Relaxed structures: Ge4Se3Te

Sheets with different numbers of (001) layers were taken from layered Ge4Se3Te, stacked as in the bulk. Indices refer to the conventional cell of the ordered crystal (Cmc21). Each sheet stands free in vacuum, and its atoms and in-plane lattice relaxed.

A sheet of Ge4Se3Te (Cmc21), 1 layer, relaxed in rev-vdW-DF2 (VASP):
8
Lattice="5.8993 0.1091 0 -0.4965 5.8794 0 0 0 15.7939" pbc="T T F"
Te 0.256 5.201 6.322
Se 3.498 2.275 6.612
Ge 0.226 2.374 6.673
Ge 3.064 5.52 6.673
Ge -0.002 5.433 9.037
Ge 3.177 2.565 9.12
Se 0.539 2.239 9.175
Se 3.23 5.222 9.175

A sheet of Ge4Se3Te (Cmc21), 2 layers, relaxed in rev-vdW-DF2 (VASP):
16
Lattice="5.8351 0.1815 0 -0.418 5.823 0 0 0 21.4384" pbc="T T F"
Te -0.367 5.777 6.112
Se 2.807 2.913 6.453
Ge 2.87 0.269 6.559
Ge 5.444 3.122 6.559
Ge 5.705 0.299 8.899
Ge 2.559 3.138 9.003
Se -0.117 2.844 9.101
Se 2.576 5.829 9.101
Te 5.771 0.24 12.124
Se 2.614 3.088 12.319
Ge -0.056 2.893 12.418
Ge 2.534 5.764 12.418
Ge 2.878 2.85 14.858
Ge -0.243 5.665 14.871
Se 2.831 0.177 14.968
Se 5.531 3.17 14.968
